Relaxed structures: VMo4Ir5

Films of VMo4Ir5 were cut with (110) or (101) faces. Each has the bulk's composition, and bare surfaces. Indices refer to the conventional cell of the ordered crystal (P4/mmm). On the tetragonal axes of the simpler crystal in which V and Mo aren't told apart, (110) is of the type {110} and (101) is of the type {501}. The in-plane lattice was held at the bulk's, and all atoms relaxed.

The (101) surface of VMo4Ir5 (P4/mmm), 10.8 Å film, relaxed in r2SCAN:
40
Lattice="19.4588 0 0 0 2.7467 0 0 0 23.3031" pbc="T T F"
Mo 11.362 0 6.582
Ir 1.538 1.373 6.679
Mo 15.311 0 7.178
Ir 5.425 1.373 7.174
Ir 9.37 1.373 7.62
V 19.157 0 7.769
Ir 13.175 1.373 7.979
Mo 3.352 0 8.167
Mo 7.194 0 8.639
Ir 17.099 1.373 8.552
Mo 11.04 0 9.114
Ir 1.229 1.373 9.304
Mo 14.922 0 9.651
Ir 5.088 1.373 9.8
Ir 8.939 1.373 10.306
V 18.674 0 10.381
Ir 12.808 1.373 10.797
Mo 3.015 0 10.856
Ir 16.648 1.373 11.326
Mo 6.851 0 11.354
Mo 10.675 0 11.949
Ir 0.879 1.373 11.977
Mo 14.512 0 12.447
Ir 4.718 1.373 12.506
V 18.311 0 12.922
Ir 8.587 1.373 12.997
Ir 12.439 1.373 13.503
Mo 2.605 0 13.652
Ir 16.298 1.373 13.999
Mo 6.487 0 14.189
Mo 10.332 0 14.664
Ir 0.428 1.373 14.751
Mo 14.174 0 15.136
Ir 4.352 1.373 15.324
V 17.828 0 15.534
Ir 8.156 1.373 15.683
Mo 2.216 0 16.125
Ir 12.101 1.373 16.129
Ir 15.989 1.373 16.624
Mo 6.164 0 16.721

The (101) surface of VMo4Ir5 (P4/mmm), 10.8 Å film, relaxed in PBEsol:
40
Lattice="19.3867 0 0 0 2.7321 0 0 0 23.3031" pbc="T T F"
Mo 11.331 0 6.607
Ir 1.533 1.366 6.703
Mo 15.249 0 7.195
Ir 5.408 1.366 7.193
Ir 9.347 1.366 7.64
V 19.068 0 7.783
Ir 13.127 1.366 8.015
Mo 3.339 0 8.168
Mo 7.174 0 8.643
Ir 17.015 1.366 8.583
Mo 11.002 0 9.141
Ir 1.232 1.366 9.308
Mo 14.864 0 9.676
Ir 5.074 1.366 9.803
Ir 8.903 1.366 10.312
V 18.605 0 10.377
Ir 12.756 1.366 10.812
Mo 3 0 10.86
Ir 16.587 1.366 11.339
Mo 6.826 0 11.358
Mo 10.636 0 11.945
Ir 0.875 1.366 11.964
Mo 14.461 0 12.443
Ir 4.706 1.366 12.491
V 18.244 0 12.926
Ir 8.559 1.366 12.991
Ir 12.388 1.366 13.5
Mo 2.598 0 13.627
Ir 16.23 1.366 13.995
Mo 6.459 0 14.162
Mo 10.288 0 14.66
Ir 0.447 1.366 14.72
Mo 14.123 0 15.135
Ir 4.335 1.366 15.288
V 17.78 0 15.52
Ir 8.114 1.366 15.663
Mo 2.213 0 16.108
Ir 12.054 1.366 16.11
Ir 15.928 1.366 16.6
Mo 6.131 0 16.696
